Relaxed structures: Rb2HfF6

In Rb2HfF6, every Hf atom was replaced by Ti, Zr or Sn. Each began in the structure of Rb2HfF6, and the atoms and the lattice relaxed within its symmetry.

Rb2TiF6 (P-3m1), held on the lattice of Rb2HfF6, relaxed in PBE (VASP):
{"group": "P-3m1", "cell": {"a": 6.219, "c": 4.937}, "sites": [["F", "6i", 0.1467, 0.2935, 0.2142], ["Rb", "2d", "1/3", "2/3", 0.704], ["Ti", "1a", 0, 0, 0]]}
